Computed properties of PoSe2 (R-3m)

This crystal was built from TeSe2 (C2/m) by replacing Te by Sn, then replacing Sn by Po.

We optimised the atoms and lattice with plane-wave rev-vdW-DF2 in VASP, keeping the symmetry. We then ran the hybrid HSE06 (VASP) on the result. For comparison we relaxed it with r2SCAN+rVV10 (VASP).

Computing times, on virtual CPUs of a shared Intel Xeon server
Method | k-points | One run
rev-vdW-DF2 (VASP) | 7×7×7 | 2.3 min on 2 CPUs
r2SCAN+rVV10 (VASP) | 7×7×7 | 2.5 min on 6 CPUs
TASK (VASP) | 7×7×7 | 4.2 min on 1 CPU
revM06 (VASP) | 4×4×4 | 3.9 min on 16 CPUs
HSE06 (VASP) | 4×4×4 | 6.8 min on 16 CPUs
One run is the wall time to compute the 6-atom cell from scratch, at fixed geometry with those k-points, plus any analysis of its bands, orbitals and charges, which differs between methods.

Spin-orbit coupling splits the 6p bands of Po by 2 eV or more, so the gaps, masses and densities of states of a method without it are rough.

The crystal is trigonal (R-3m). Its primitive cell in POSCAR format:
PoSe2
1.0
3.5285 -2.0372 -0.0156
3.5285 2.0372 -0.0156
-2.2982 0 12.2283
Se Po
4 2
Direct
0.12 0.12 0.3601
0.88 0.88 0.6399
0.2866 0.2866 0.8598
0.7134 0.7134 0.1402
0 0 0
0.5 0.5 0.5

Po has 6 Se at 2.91 Å.

At 0 K, rev-vdW-DF2 finds no imaginary vibration at the zone centre.

Property | Method and value
Band gap (eV) | rev-vdW-DF2 gives 0.20, HSE06 gives 0.65, r2SCAN+rVV10 gives 0.59
Formation energy (eV/atom) | rev-vdW-DF2 gives −0.107, r2SCAN+rVV10 gives −0.132
Volume per atom (Å³) | rev-vdW-DF2 gives 29.28, r2SCAN+rVV10 gives 29.51
Bulk modulus (GPa) | rev-vdW-DF2 gives 29, r2SCAN+rVV10 gives 29
Harmonic-mean electron mass (m_e) | r2SCAN+rVV10 gives 0.106
Harmonic-mean hole mass (m_e) | r2SCAN+rVV10 gives 0.47

The rev-vdW-DF2 gap is so narrow that the bands may be crossed or inverted. revM06 typically makes a semiconductor's gap 1.3 eV too wide. The hybrid revM06 in the program VASP disagrees on the band gap, giving 1.97 eV.